Relaxed structures: Mo2S2SeTe

In Mo2S2SeTe, every Mo atom was replaced by Ti, V, Re or Pt. Each began in the structure of Mo2S2SeTe, and the atoms and the lattice relaxed within its symmetry.

Mo2S2SeTe (P3m1), relaxed in PBE+D3(BJ) (GPAW):
{"group": "P3m1", "cell": {"a": 3.263, "c": 25.221}, "sites": [["Mo", "1a", 0, 0, 0.1249], ["Mo", "1a", 0, 0, 0.6268], ["Mo", "1b", "1/3", "2/3", 0.382], ["Mo", "1b", "1/3", "2/3", 0.8593], ["S", "1a", 0, 0, 0.3215], ["S", "1a", 0, 0, 0.4425], ["S", "1a", 0, 0, 0.8002], ["S", "1b", "1/3", "2/3", 0.6868], ["Se", "1b", "1/3", "2/3", 0.059], ["Se", "1b", "1/3", "2/3", 0.5598], ["Te", "1a", 0, 0, 0.936], ["Te", "1b", "1/3", "2/3", 0.2012]]}

Ti2S2SeTe (P3m1), relaxed in PBE+D3(BJ) (GPAW):
{"group": "P3m1", "cell": {"a": 3.413, "c": 24.519}, "sites": [["S", "1a", 0, 0, 0.3252], ["S", "1a", 0, 0, 0.4451], ["S", "1a", 0, 0, 0.7981], ["S", "1b", "1/3", "2/3", 0.6844], ["Se", "1b", "1/3", "2/3", 0.0608], ["Se", "1b", "1/3", "2/3", 0.5588], ["Te", "1a", 0, 0, 0.9336], ["Te", "1b", "1/3", "2/3", 0.2047], ["Ti", "1a", 0, 0, 0.1242], ["Ti", "1a", 0, 0, 0.627], ["Ti", "1b", "1/3", "2/3", 0.3857], ["Ti", "1b", "1/3", "2/3", 0.8525]]}

V2S2SeTe (P3m1), held on the lattice of Mo2S2SeTe, spin-polarized, relaxed in PBE+D3(BJ) (GPAW):
{"group": "P3m1", "cell": {"a": 3.263, "c": 25.22}, "sites": [["S", "1a", 0, 0, 0.3249], ["S", "1a", 0, 0, 0.4406], ["S", "1a", 0, 0, 0.8019], ["S", "1b", "1/3", "2/3", 0.6843], ["Se", "1b", "1/3", "2/3", 0.0619], ["Se", "1b", "1/3", "2/3", 0.5626], ["Te", "1a", 0, 0, 0.9321], ["Te", "1b", "1/3", "2/3", 0.2006], ["V", "1a", 0, 0, 0.1242], ["V", "1a", 0, 0, 0.6281], ["V", "1b", "1/3", "2/3", 0.383], ["V", "1b", "1/3", "2/3", 0.8558]]}
